MoTaC2 (R3m)

This crystal was derived from MoSiC2 (R3m; itself made from SiC by substitution) by replacing Si by Ta.

Method
We optimised the atoms and lattice with plane-wave r2SCAN in our DFT code, keeping the symmetry. For comparison we relaxed it with PBEsol (our DFT code).

Computing times, on virtual CPUs of a shared Intel Xeon (Granite Rapids) server
Method | k-points | One run
r2SCAN (our DFT code) | 12×12×12 | 2.1 min on 1 CPU
r2SCAN (VASP) | 12×12×12 | not given
PBEsol (our DFT code) | 12×12×12 | 40 s on 1 CPU
r2SCAN+SOC (our DFT code) | 12×12×12 | 2.1 min on 4 CPUs
One run is the wall time to compute the 4-atom cell from scratch, at fixed geometry with those k-points, plus any analysis of its bands, orbitals and charges, which differs between methods.

The formation energy's elemental references include diamond-cubic C. The plasma energy is the unscreened one, from the bands' slopes on the Fermi surface, which was sampled on a fine grid of its own, and not on the k-mesh. It is not the plasmon's energy, which is shifted by transitions between bands. Among metals that have been measured, Drude fits to optical data mostly come within 10% of such values for simple and noble metals. They are up to about 40% lower for transition metals and their compounds, and lower still for strongly correlated ones. The mean over directions is a root mean square. Spin-orbit coupling can matter with Ta: in tests on metals with 5d elements, it lowered the plasma energy by 5% typically and 17% at most. The product ρλ of resistivity and mean free path follows from the Fermi surface alone, which was sampled on a fine grid of its own, and not on the k-mesh. It assumes one mean free path λ for all electrons, and gives neither ρ nor λ by itself. The smaller it is, the less resistivity a thin film's or wire's surfaces add. As a guide to real films it is rough: among metals that have been measured, fits to resistivity against thickness match it for some, and are larger for most, at times tenfold. The mean over directions is a harmonic one. Spin-orbit coupling can matter with Ta: in tests on W and Pt, it raised ρλ by 10 to 25%.

Structure
The crystal is trigonal (R3m). Its primitive cell in extended XYZ format, in Å:
4
Lattice="1.6825 2.9142 0 -1.6825 2.9142 0 0 -1.9428 5.4386" pbc="T T T"
C 0 3.886 5.385
C 0 1.943 2.759
Ta 0 0 2.035
Mo 0 1.943 4.778

Properties
Property | r2SCAN | PBEsol
Formation energy (eV/atom) | 0.082 | 0.215
Volume per atom (Å³) | 13.33 | 13.12
Drude plasma energy (mean over directions), in eV | 4.69 | 4.66
Resistivity times mean free path, ρλ (mean over directions), in 10⁻¹⁶ Ω m² | 10.0 | 9.9

It has no band gap in r2SCAN, and the states at the Fermi level are mainly Mo d and Ta d.

Stability
At 0 K, the machine-learned potential PET-MAD-S 1.6 finds no imaginary vibration in a supercell of 16 atoms. In r2SCAN it is unstable against its elements.